Trigonal CoCu2Ti4 from first principles

This crystal was modelled from CoCu2Al4 (R-3m; itself made from Al by substitution) by replacing Al by Ti.

How was it computed?
PBEsol: plane-wave DFT, gave the structure
HSE06: hybrid DFT, relaxed for itself
SevenNet-0: machine-learned potential, relaxed for itself
r2SCAN: meta-GGA DFT, relaxed for itself

Computing times, on virtual CPUs of a shared AMD EPYC server
Method | k-points | One run
PBEsol | 15×15×15 | 2.6 min on 1 CPU
r2SCAN | 15×15×15 | 65 s on 2 CPUs
HISS | 12×12×12 | 57 s on 16 CPUs
HSE06 | 12×12×12 | 48 s on 16 CPUs
SevenNet-0 | n/a | under 1 s on 1 CPU
PBEsol+DMFT (w2dynamics) | 14×14×14 | not given
One run is the wall time to compute the 7-atom cell from scratch, at fixed geometry with those k-points, plus any analysis of its bands, orbitals and charges, which differs between methods. DMFT's k-points and times are for primitive cells, which can have fewer atoms, and one run covers its bands and all the iterations of its loop.

A machine-learned potential finds that this structure, once disturbed, distorts and gains at least 130 meV per atom. The properties listed below are for a state with no moment on Co. HSE06 tends to make a metal's bands too wide and its moments too large, so a GGA is often nearer to measurement. The density of states is a broadened average over interpolated bands, and can be 20% or more from the value at the Fermi level itself.

Where are the atoms?
The crystal is trigonal (R-3m). Its primitive cell in fractional coordinates:
a, b, c = 2.864, 2.864, 14.288 Å; α, β, γ = 90°, 95.75°, 120°
Ti 0.418 0.209 0.627
Ti 0.582 0.791 0.373
Ti 0.718 0.359 0.077
Ti 0.282 0.641 0.923
Co 0 0.5 0.5
Cu 0.8485 0.9243 0.7728
Cu 0.1515 0.0757 0.2272

What does the calculation predict?
Property | Method and value
Formation energy (eV/atom) | PBEsol gives 0.048, HSE06 gives 0.143, SevenNet-0 gives −0.069, r2SCAN gives 0.091
Volume per atom (Å³) | PBEsol gives 14.40, HSE06 gives 14.99, SevenNet-0 gives 15.02, r2SCAN gives 14.81
Density of states at E_F (states/eV per atom) | PBEsol gives 1.10, HSE06 gives 0.52, r2SCAN gives 0.85

It has no band gap in PBEsol, and the states at the Fermi level are mainly Ti d. It has none in HISS or HSE06 either. Dynamical mean-field theory (PBEsol+DMFT in w2dynamics; U = 7.3 eV and J = 0.88 eV on Co d; U = 3.7 eV and J = 0.57 eV on Ti d) describes the paramagnet at 600 K. Such results depend on U and J. The paramagnet is a Fermi liquid. It has a mass enhancement of 1.2 and no large unscreened d moment.

What is known of its stability?
At 0 K, SevenNet-0 finds almost no stiffness against one strain. In PBEsol it is unstable against its elements.